Relaxed structures: Hf3W2Ti3Si8

In Hf3W2Ti3Si8, one Si atom in 16 (site 8 of 8) was replaced by Ni, Ga or In. All runs used one cell of 32 atoms, in which the atoms and the lattice relaxed.

Hf3W2Ti3Si8 (Pm), relaxed in r2SCAN:
{"group": "Pm", "cell": {"a": 6.517, "b": 3.736, "c": 10.069, "beta": 90.31}, "sites": [["Hf", "1a", 0.1796, 0, 0.4363], ["Hf", "1b", 0.3174, 0.5, 0.1868], ["Hf", "1b", 0.3297, 0.5, 0.6834], ["Si", "1a", 0.0253, 0, 0.1749], ["Si", "1a", 0.0319, 0, 0.6846], ["Si", "1a", 0.5496, 0, 0.0701], ["Si", "1a", 0.5659, 0, 0.5691], ["Si", "1b", 0.458, 0.5, 0.9307], ["Si", "1b", 0.4777, 0.5, 0.4292], ["Si", "1b", 0.9421, 0.5, 0.32], ["Si", "1b", 0.9502, 0.5, 0.8241], ["Ti", "1a", 0.1727, 0, 0.9352], ["Ti", "1a", 0.6762, 0, 0.8164], ["Ti", "1b", 0.8182, 0.5, 0.0638], ["W", "1a", 0.6748, 0, 0.3098], ["W", "1b", 0.8306, 0.5, 0.5657]]}

Hf3W2Ti3Si8 (Pm), relaxed in PBEsol:
{"group": "Pm", "cell": {"a": 6.463, "b": 3.735, "c": 10.032, "beta": 90.31}, "sites": [["Hf", "1a", 0.3182, 0, 0.1862], ["Hf", "1a", 0.329, 0, 0.6828], ["Hf", "1b", 0.1787, 0.5, 0.4359], ["Si", "1a", 0.4581, 0, 0.9298], ["Si", "1a", 0.477, 0, 0.4287], ["Si", "1a", 0.9419, 0, 0.3204], ["Si", "1a", 0.9501, 0, 0.8254], ["Si", "1b", 0.0261, 0.5, 0.1735], ["Si", "1b", 0.0317, 0.5, 0.6843], ["Si", "1b", 0.5499, 0.5, 0.0704], ["Si", "1b", 0.566, 0.5, 0.5702], ["Ti", "1a", 0.818, 0, 0.0642], ["Ti", "1b", 0.1734, 0.5, 0.9347], ["Ti", "1b", 0.6762, 0.5, 0.8169], ["W", "1a", 0.8309, 0, 0.5661], ["W", "1b", 0.6748, 0.5, 0.3105]]}

Hf3W2Ti3Si8 (Pm), relaxed in HSE06:
{"group": "Pm", "cell": {"a": 6.51, "b": 3.725, "c": 10.063, "beta": 90.34}, "sites": [["Hf", "1a", 0.317, 0, 0.1865], ["Hf", "1a", 0.3309, 0, 0.6838], ["Hf", "1b", 0.1794, 0.5, 0.4363], ["Si", "1a", 0.4574, 0, 0.9306], ["Si", "1a", 0.4781, 0, 0.4291], ["Si", "1a", 0.9418, 0, 0.3196], ["Si", "1a", 0.9494, 0, 0.8248], ["Si", "1b", 0.0243, 0.5, 0.1741], ["Si", "1b", 0.0319, 0.5, 0.6848], ["Si", "1b", 0.5508, 0.5, 0.0703], ["Si", "1b", 0.5669, 0.5, 0.5697], ["Ti", "1a", 0.8185, 0, 0.0632], ["Ti", "1b", 0.1714, 0.5, 0.9352], ["Ti", "1b", 0.6763, 0.5, 0.8168], ["W", "1a", 0.8309, 0, 0.566], ["W", "1b", 0.6749, 0.5, 0.3091]]}

Ni substituting for Si (site 8 of 8) in Hf3W2Ti3Si8 (Pm), 1 in 16, relaxed in HSE06 (doubtful: this method may have relaxed the cell to another structure than the given one):
32
Lattice="-6.5422 3.6946 -0.0262 6.5422 3.6946 0.0262 -0.0402 -3.6946 -10.0914" pbc="T T T"
Ti -5.415 0 -9.503
Ti 1.141 0 -9.441
Si -3.638 1.835 -9.397
Si 2.904 1.86 -9.371
Si -0.205 -1.846 -8.331
Si -0.205 1.846 -8.331
Hf -2.094 0 -8.196
Hf 4.394 0 -8.199
W -4.451 1.654 -6.987
W 2.091 2.041 -6.961
Si 0.478 0 -6.877
Si 0.244 3.695 -6.893
Si 3.292 0 -5.824
Si -3.07 0 -5.722
Hf -1.18 1.85 -5.67
Hf 5.362 1.845 -5.643
W 1.092 3.695 -4.507
W 1.085 0 -4.399
Si -3.719 1.843 -4.333
Si 2.823 1.851 -4.307
Hf -2.194 3.695 -3.23
Hf 4.405 3.695 -3.15
Si -0.195 1.924 -3.11
Si -0.195 5.465 -3.11
Ni 0.289 3.695 -1.86
Si 0.323 0 -1.777
Ti -4.436 1.843 -1.841
Ti 2.106 1.852 -1.815
Si -2.941 3.695 -0.727
Si 3.516 3.695 -0.702
Ti -1.124 1.833 -0.626
Ti -1.124 5.556 -0.626

Ga substituting for Si (site 8 of 8) in Hf3W2Ti3Si8 (Pm), 1 in 16, relaxed in r2SCAN:
32
Lattice="-6.5418 3.7328 -0.0153 6.5418 3.7328 0.0153 -0.0234 -3.7328 -10.0932" pbc="T T T"
Ti -5.387 0 -9.473
Si -3.605 1.847 -9.403
Si 2.936 1.885 -9.388
Ti 1.218 0 -9.343
Si -0.192 -1.87 -8.325
Si -0.192 1.87 -8.325
Hf -2.075 0 -8.196
Hf 4.414 0 -8.211
W -4.431 1.676 -6.988
W 2.111 2.057 -6.972
Si 0.472 0 -6.861
Si 0.266 3.733 -6.867
Si 3.291 0 -5.843
Si -3.066 0 -5.724
Hf -1.194 1.87 -5.692
Hf 5.348 1.863 -5.676
W 1.098 0 -4.4
Si -3.709 1.863 -4.362
W 1.102 3.733 -4.438
Si 2.832 1.869 -4.346
Si -0.21 1.88 -3.182
Hf -2.188 3.733 -3.239
Hf 4.387 3.733 -3.168
Si -0.21 5.585 -3.182
Ti 2.138 1.824 -1.852
Ti -4.404 1.909 -1.868
Si 0.321 0 -1.779
Ga 0.328 3.733 -1.681
Si -2.946 3.733 -0.715
Si 3.497 3.733 -0.703
Ti -1.162 1.807 -0.645
Ti -1.162 5.658 -0.645

Ga substituting for Si (site 8 of 8) in Hf3W2Ti3Si8 (Pm), 1 in 16, relaxed in PBEsol:
32
Lattice="-6.4956 3.7251 -0.0153 6.4956 3.7251 0.0153 -0.0233 -3.7251 -10.0589" pbc="T T T"
Ti -5.347 0 -9.44
Si -3.582 1.842 -9.37
Si 2.913 1.883 -9.355
Ti 1.21 0 -9.307
Si -0.197 -1.867 -8.312
Si -0.197 1.867 -8.312
Hf -2.064 0 -8.173
Hf 4.378 0 -8.188
W -4.4 1.674 -6.962
W 2.096 2.052 -6.947
Si 0.468 0 -6.833
Si 0.259 3.725 -6.844
Si 3.273 0 -5.827
Si -3.035 0 -5.708
Hf -1.18 1.866 -5.674
Hf 5.316 1.859 -5.659
W 1.088 0 -4.378
W 1.091 3.725 -4.421
Si -3.683 1.859 -4.333
Si 2.813 1.866 -4.318
Si -0.207 1.877 -3.172
Hf -2.166 3.725 -3.233
Hf 4.361 3.725 -3.159
Si -0.207 5.573 -3.172
Ti -4.374 1.908 -1.857
Si 0.318 0 -1.759
Ti 2.122 1.817 -1.842
Ga 0.327 3.725 -1.66
Si -2.921 3.725 -0.723
Si 3.469 3.725 -0.71
Ti -1.157 1.802 -0.647
Ti -1.157 5.649 -0.647

Ga substituting for Si (site 8 of 8) in Hf3W2Ti3Si8 (Pm), 1 in 16, relaxed in HSE06:
32
Lattice="-6.532 3.7277 -0.018 6.532 3.7277 0.018 -0.0276 -3.7277 -10.0852" pbc="T T T"
Ti -5.387 0 -9.475
Si -3.611 1.844 -9.394
Si 2.921 1.884 -9.376
Ti 1.213 0 -9.33
Si -0.191 -1.87 -8.326
Si -0.191 1.87 -8.326
Hf -2.073 0 -8.193
Hf 4.405 0 -8.206
W -4.428 1.667 -6.988
W 2.104 2.061 -6.97
Si 0.474 0 -6.861
Si 0.263 3.728 -6.861
Si 3.278 0 -5.842
Si -3.067 0 -5.723
Hf -1.193 1.867 -5.689
Hf 5.339 1.861 -5.671
W 1.095 0 -4.401
Si -3.713 1.86 -4.354
W 1.097 3.728 -4.432
Si 2.819 1.867 -4.336
Si -0.209 1.877 -3.179
Hf -2.193 3.728 -3.235
Hf 4.374 3.728 -3.16
Si -0.209 5.578 -3.179
Ti -4.397 1.909 -1.864
Si 0.325 0 -1.77
Ti 2.135 1.819 -1.846
Ga 0.333 3.728 -1.669
Si -2.936 3.728 -0.717
Si 3.492 3.728 -0.703
Ti -1.157 1.802 -0.645
Ti -1.157 5.654 -0.645

In substituting for Si (site 8 of 8) in Hf3W2Ti3Si8 (Pm), 1 in 16, relaxed in r2SCAN:
32
Lattice="-6.5472 3.7709 -0.0152 6.5472 3.7709 0.0152 -0.0232 -3.7709 -10.1275" pbc="T T T"
Ti -5.38 0 -9.514
Si -3.596 1.853 -9.436
Si 2.951 1.918 -9.421
Ti 1.278 0 -9.232
Si -0.195 -1.893 -8.352
Si -0.195 1.893 -8.352
Hf 4.417 0 -8.251
Hf -2.075 0 -8.211
W -4.434 1.687 -7.013
W 2.113 2.084 -6.998
Si 0.46 0 -6.853
Si 0.263 3.771 -6.899
Si 3.279 0 -5.88
Si -3.077 0 -5.741
Hf -1.212 1.897 -5.729
Hf 5.335 1.874 -5.714
W 1.099 3.771 -4.492
W 1.113 0 -4.421
Si -3.719 1.88 -4.392
Si 2.828 1.891 -4.376
Hf -2.204 3.771 -3.277
Si -0.214 1.864 -3.235
Hf 4.367 3.771 -3.177
Si -0.214 5.678 -3.235
Ti 2.189 1.742 -1.866
Ti -4.359 2.029 -1.881
Si 0.313 0 -1.792
In 0.362 3.771 -1.598
Si -2.88 3.771 -0.707
Si 3.432 3.771 -0.713
Ti -1.207 1.738 -0.639
Ti -1.207 5.804 -0.639

In substituting for Si (site 8 of 8) in Hf3W2Ti3Si8 (Pm), 1 in 16, relaxed in PBEsol:
32
Lattice="-6.4963 3.7652 -0.0157 6.4963 3.7652 0.0157 -0.0238 -3.7652 -10.0912" pbc="T T T"
Ti -5.338 0 -9.479
Si -3.571 1.848 -9.402
Si 2.926 1.917 -9.386
Ti 1.267 0 -9.198
Si -0.2 -1.891 -8.339
Si -0.2 1.891 -8.339
Hf -2.061 0 -8.187
Hf 4.376 0 -8.226
W -4.402 1.686 -6.985
W 2.094 2.079 -6.97
Si 0.252 3.765 -6.875
Si 0.459 0 -6.824
Si 3.258 0 -5.862
Si -3.042 0 -5.723
Hf -1.195 1.893 -5.71
Hf 5.301 1.872 -5.695
W 1.085 3.765 -4.472
W 1.102 0 -4.395
Si -3.691 1.876 -4.361
Si 2.805 1.89 -4.346
Hf -2.179 3.765 -3.273
Si -0.211 1.864 -3.223
Hf 4.339 3.765 -3.168
Si -0.211 5.666 -3.223
Ti 2.169 1.736 -1.855
Ti -4.328 2.03 -1.87
Si 0.309 0 -1.773
In 0.357 3.765 -1.582
Si -2.85 3.765 -0.715
Si 3.399 3.765 -0.721
Ti -1.199 1.732 -0.641
Ti -1.199 5.799 -0.641

In substituting for Si (site 8 of 8) in Hf3W2Ti3Si8 (Pm), 1 in 16, relaxed in HSE06:
32
Lattice="-6.5376 3.7653 -0.0193 6.5376 3.7653 0.0193 -0.0294 -3.7653 -10.1167" pbc="T T T"
Ti -5.381 0 -9.516
Si -3.602 1.849 -9.426
Si 2.935 1.916 -9.407
Ti 1.27 0 -9.219
Si -0.195 -1.894 -8.352
Si -0.195 1.894 -8.352
Hf -2.074 0 -8.206
Hf 4.408 0 -8.243
W -4.432 1.677 -7.012
W 2.105 2.088 -6.993
Si 0.462 0 -6.854
Si 0.257 3.765 -6.89
Si 3.266 0 -5.877
Si -3.078 0 -5.736
Hf -1.212 1.893 -5.724
Hf 5.326 1.873 -5.704
W 1.093 3.765 -4.485
W 1.108 0 -4.425
Si -3.723 1.877 -4.382
Si 2.814 1.888 -4.363
Hf -2.21 3.765 -3.272
Si -0.214 1.862 -3.228
Hf 4.355 3.765 -3.166
Si -0.214 5.669 -3.228
Ti 2.183 1.739 -1.856
Ti -4.354 2.026 -1.875
Si 0.316 0 -1.78
In 0.364 3.765 -1.594
Si -2.873 3.765 -0.711
Si 3.429 3.765 -0.711
Ti -1.202 1.737 -0.64
Ti -1.202 5.794 -0.64
